Relaxed structures: TaMoIr2Co4

A uniaxial stress strained TaMoIr2Co4 along [001]. Positive strain is tensile. Indices refer to the conventional cell of the ordered crystal (Cmmm). On the tetragonal axes of the simpler crystal in which Co and Ir aren't told apart, [001] is of the type <001>. The atoms and the rest of the lattice relaxed, so that the only stress is the imposed one.

TaMoIr2Co4 (Cmmm), -1.5% uniaxial strain along [001], spin-polarized, relaxed in PBEsol (VASP):
{"group": "Cmmm", "cell": {"a": 7.311, "b": 7.452, "c": 3.644}, "sites": [["Co", "4e", 0.25, 0.25, 0], ["Co", "4h", 0.2463, 0, 0.5], ["Ir", "4j", 0, 0.2457, 0.5], ["Mo", "2a", 0, 0, 0], ["Ta", "2b", 0, 0.5, 0]]}

TaMoIr2Co4 (Cmmm), -0.75% uniaxial strain along [001], spin-polarized, relaxed in PBEsol (VASP):
{"group": "Cmmm", "cell": {"a": 7.292, "b": 7.433, "c": 3.672}, "sites": [["Co", "4e", 0.25, 0.25, 0], ["Co", "4h", 0.2466, 0, 0.5], ["Ir", "4j", 0, 0.2458, 0.5], ["Mo", "2a", 0, 0, 0], ["Ta", "2b", 0, 0.5, 0]]}

TaMoIr2Co4 (Cmmm), +0.75% uniaxial strain along [001], spin-polarized, relaxed in PBEsol (VASP):
{"group": "Cmmm", "cell": {"a": 7.259, "b": 7.393, "c": 3.728}, "sites": [["Co", "4e", 0.25, 0.25, 0], ["Co", "4h", 0.247, 0, 0.5], ["Ir", "4j", 0, 0.2459, 0.5], ["Mo", "2a", 0, 0, 0], ["Ta", "2b", 0, 0.5, 0]]}

TaMoIr2Co4 (Cmmm), +1.5% uniaxial strain along [001], spin-polarized, relaxed in PBEsol (VASP):
{"group": "Cmmm", "cell": {"a": 7.243, "b": 7.373, "c": 3.755}, "sites": [["Co", "4e", 0.25, 0.25, 0], ["Co", "4h", 0.2472, 0, 0.5], ["Ir", "4j", 0, 0.246, 0.5], ["Mo", "2a", 0, 0, 0], ["Ta", "2b", 0, 0.5, 0]]}

TaMoIr2Co4 (Cmmm), +1.5% uniaxial strain along [001], other dimensions held, spin-polarized, relaxed in PBEsol (VASP):
{"group": "Cmmm", "cell": {"a": 7.275, "b": 7.413, "c": 3.755}, "sites": [["Co", "4e", 0.25, 0.25, 0], ["Co", "4h", 0.2469, 0, 0.5], ["Ir", "4j", 0, 0.2459, 0.5], ["Mo", "2a", 0, 0, 0], ["Ta", "2b", 0, 0.5, 0]]}
